Relaxed structures: Mg2SnGeN4

One point defect at a time was put into Mg2SnGeN4: N vacancy (site 2 of 4); Ge vacancy; Sn vacancy. The perfect cell has 32 atoms. Its lattice was held, and the atoms relaxed.

Mg2SnGeN4 (Pc), relaxed in PBEsol (VASP):
{"group": "Pc", "cell": {"a": 5.33, "b": 5.713, "c": 8.582, "beta": 128.27}, "sites": [["Ge", "2a", 0.6248, 0.1723, 0.1252], ["Mg", "2a", 0.131, 0.1587, 0.6249], ["Mg", "2a", 0.3819, 0.3264, 0.3769], ["N", "2a", 0.2726, 0.1793, 0.1231], ["N", "2a", 0.5061, 0.3204, 0.8938], ["N", "2a", 0.7387, 0.138, 0.6268], ["N", "2a", 0.9677, 0.3246, 0.3563], ["Sn", "2a", 0.8752, 0.3288, 0.8731]]}

A neutral Ge vacancy in Mg2SnGeN4 (Pc), 32-atom cell, spin-polarized, relaxed in PBEsol (VASP):
31
Lattice="5.3299 5.7125 -0.0057 -5.3299 5.7125 0.0057 5.3228 0 6.7325" pbc="T T T"
Mg -0.091 0.941 0.837
Ge -2.696 4.711 0.837
N -0.816 4.682 0.825
Mg -0.03 6.6 0.847
N 2.017 6.74 0.818
N 4.721 4.698 0.857
N -3.281 6.484 0.856
N 2.06 9.59 2.404
Sn 2.661 1.86 2.492
Mg -0.041 3.862 2.528
Sn 2.654 7.605 2.532
N 2.002 3.759 2.622
Mg 5.258 3.829 2.58
N -0.597 7.517 2.654
N 4.723 7.561 2.664
Mg 2.647 4.825 4.236
N -0.593 4.931 4.218
N 4.719 4.937 4.241
Ge -0.001 6.699 4.222
N 1.863 6.743 4.211
Ge 5.332 6.695 4.203
N 7.192 6.719 4.174
Mg 2.653 10.54 4.177
N 4.727 1.874 5.75
N 7.385 3.738 5.782
N 4.747 7.547 5.766
Mg 7.985 7.592 5.838
Sn 5.35 3.847 5.888
Mg 2.669 7.527 5.932
Sn 5.274 9.538 5.877
N 2.047 3.881 6.011

A neutral Sn vacancy in Mg2SnGeN4 (Pc), 32-atom cell, spin-polarized, relaxed in PBEsol (VASP):
31
Lattice="5.3299 5.7125 -0.0057 -5.3299 5.7125 0.0057 5.3228 0 6.7325" pbc="T T T"
Mg -0.001 0.883 0.76
N -0.767 4.702 0.877
Ge 2.616 4.728 0.853
Ge -2.641 4.756 0.893
N 4.454 4.763 0.93
N -3.248 6.517 0.864
N 2.041 6.51 0.866
Mg -0.022 6.644 0.866
N 2.037 3.854 2.418
N 2.089 9.573 2.422
Sn 2.645 1.89 2.521
Mg 5.339 3.828 2.495
Sn 2.666 7.589 2.503
Mg -0.022 3.803 2.583
N 4.738 7.504 2.606
N -0.611 7.569 2.641
N -0.68 5.057 4.058
Mg 2.588 4.825 4.207
N 4.724 4.887 4.179
Ge 0.006 6.745 4.21
Ge 5.334 6.658 4.163
N 7.187 6.729 4.184
N 1.864 6.771 4.2
Mg 2.626 10.506 4.262
N 4.721 1.867 5.756
N 4.668 7.301 5.752
Sn 5.262 3.849 5.885
Mg 2.639 7.618 5.908
Mg 7.929 7.556 5.905
N 2.368 3.883 6.037
N 7.347 3.888 6.035
